Relaxed structures: NiCu2In4

Biaxial strain was applied to NiCu2In4 in the (0001) plane. Positive strain is tensile. Indices refer to the conventional cell of the ordered crystal (R-3m). The atoms and the rest of the lattice relaxed, so that the only stress is the imposed one.

NiCu2In4 (R-3m), relaxed in r2SCAN-L (VASP):
{"group": "R-3m", "cell": {"a": 4.254, "c": 26.325}, "sites": [["Cu", "6c", 0, 0, 0.0925], ["In", "6c", 0, 0, 0.2015], ["In", "6c", 0, 0, 0.3759], ["Ni", "3a", 0, 0, 0]]}

NiCu2In4 (R-3m), relaxed in AM05 (SIESTA):
{"group": "R-3m", "cell": {"a": 4.207, "c": 26.15}, "sites": [["Cu", "6c", 0, 0, 0.0918], ["In", "6c", 0, 0, 0.2012], ["In", "6c", 0, 0, 0.3757], ["Ni", "3a", 0, 0, 0]]}

NiCu2In4 (R-3m), +1% biaxial strain in the (0001) plane, relaxed in r2SCAN (our DFT code):
{"group": "R-3m", "cell": {"a": 4.267, "c": 25.803}, "sites": [["Cu", "6c", 0, 0, 0.093], ["In", "6c", 0, 0, 0.2021], ["In", "6c", 0, 0, 0.376], ["Ni", "3a", 0, 0, 0]]}

NiCu2In4 (R-3m), +1% biaxial strain in the (0001) plane, relaxed in PBEsol (our DFT code):
{"group": "R-3m", "cell": {"a": 4.24, "c": 25.665}, "sites": [["Cu", "6c", 0, 0, 0.0931], ["In", "6c", 0, 0, 0.2022], ["In", "6c", 0, 0, 0.376], ["Ni", "3a", 0, 0, 0]]}

NiCu2In4 (R-3m), +1% biaxial strain in the (0001) plane, relaxed in AM05 (SIESTA):
{"group": "R-3m", "cell": {"a": 4.249, "c": 25.818}, "sites": [["Cu", "6c", 0, 0, 0.0924], ["In", "6c", 0, 0, 0.2018], ["In", "6c", 0, 0, 0.3755], ["Ni", "3a", 0, 0, 0]]}

NiCu2In4 (R-3m), +2% biaxial strain in the (0001) plane, relaxed in r2SCAN (our DFT code):
{"group": "R-3m", "cell": {"a": 4.31, "c": 25.53}, "sites": [["Cu", "6c", 0, 0, 0.0935], ["In", "6c", 0, 0, 0.2028], ["In", "6c", 0, 0, 0.3759], ["Ni", "3a", 0, 0, 0]]}

NiCu2In4 (R-3m), +2% biaxial strain in the (0001) plane, relaxed in PBEsol (our DFT code):
{"group": "R-3m", "cell": {"a": 4.282, "c": 25.381}, "sites": [["Cu", "6c", 0, 0, 0.0936], ["In", "6c", 0, 0, 0.2029], ["In", "6c", 0, 0, 0.3758], ["Ni", "3a", 0, 0, 0]]}

NiCu2In4 (R-3m), +2% biaxial strain in the (0001) plane, relaxed in AM05 (SIESTA):
{"group": "R-3m", "cell": {"a": 4.291, "c": 25.53}, "sites": [["Cu", "6c", 0, 0, 0.0928], ["In", "6c", 0, 0, 0.2026], ["In", "6c", 0, 0, 0.3753], ["Ni", "3a", 0, 0, 0]]}

NiCu2In4 (R-3m), +3% biaxial strain in the (0001) plane, relaxed in r2SCAN (our DFT code):
{"group": "R-3m", "cell": {"a": 4.352, "c": 25.3}, "sites": [["Cu", "6c", 0, 0, 0.0939], ["In", "6c", 0, 0, 0.2035], ["In", "6c", 0, 0, 0.3757], ["Ni", "3a", 0, 0, 0]]}

NiCu2In4 (R-3m), +3% biaxial strain in the (0001) plane, relaxed in PBEsol (our DFT code):
{"group": "R-3m", "cell": {"a": 4.324, "c": 25.141}, "sites": [["Cu", "6c", 0, 0, 0.0941], ["In", "6c", 0, 0, 0.2037], ["In", "6c", 0, 0, 0.3756], ["Ni", "3a", 0, 0, 0]]}

NiCu2In4 (R-3m), +3% biaxial strain in the (0001) plane, relaxed in r2SCAN-L (VASP):
{"group": "R-3m", "cell": {"a": 4.382, "c": 25.602}, "sites": [["Cu", "6c", 0, 0, 0.0938], ["In", "6c", 0, 0, 0.2033], ["In", "6c", 0, 0, 0.3752], ["Ni", "3a", 0, 0, 0]]}

NiCu2In4 (R-3m), +3% biaxial strain in the (0001) plane, relaxed in HSE06 (our DFT code):
{"group": "R-3m", "cell": {"a": 4.344, "c": 25.811}, "sites": [["Cu", "6c", 0, 0, 0.0936], ["In", "6c", 0, 0, 0.2034], ["In", "6c", 0, 0, 0.3742], ["Ni", "3a", 0, 0, 0]]}

NiCu2In4 (R-3m), +3% biaxial strain in the (0001) plane, relaxed in AM05 (SIESTA):
{"group": "R-3m", "cell": {"a": 4.333, "c": 25.268}, "sites": [["Cu", "6c", 0, 0, 0.0933], ["In", "6c", 0, 0, 0.2033], ["In", "6c", 0, 0, 0.375], ["Ni", "3a", 0, 0, 0]]}

NiCu2In4 (R-3m), +3% biaxial strain in the (0001) plane, other dimensions held, relaxed in r2SCAN (our DFT code):
{"group": "R-3m", "cell": {"a": 4.352, "c": 26.116}, "sites": [["Cu", "6c", 0, 0, 0.0927], ["In", "6c", 0, 0, 0.2025], ["In", "6c", 0, 0, 0.3753], ["Ni", "3a", 0, 0, 0]]}

NiCu2In4 (R-3m), +3% biaxial strain in the (0001) plane, other dimensions held, relaxed in PBEsol (our DFT code):
{"group": "R-3m", "cell": {"a": 4.324, "c": 25.982}, "sites": [["Cu", "6c", 0, 0, 0.0928], ["In", "6c", 0, 0, 0.2026], ["In", "6c", 0, 0, 0.3752], ["Ni", "3a", 0, 0, 0]]}

NiCu2In4 (R-3m), +3% biaxial strain in the (0001) plane, other dimensions held, relaxed in AM05 (SIESTA):
{"group": "R-3m", "cell": {"a": 4.333, "c": 26.149}, "sites": [["Cu", "6c", 0, 0, 0.0919], ["In", "6c", 0, 0, 0.2022], ["In", "6c", 0, 0, 0.3747], ["Ni", "3a", 0, 0, 0]]}
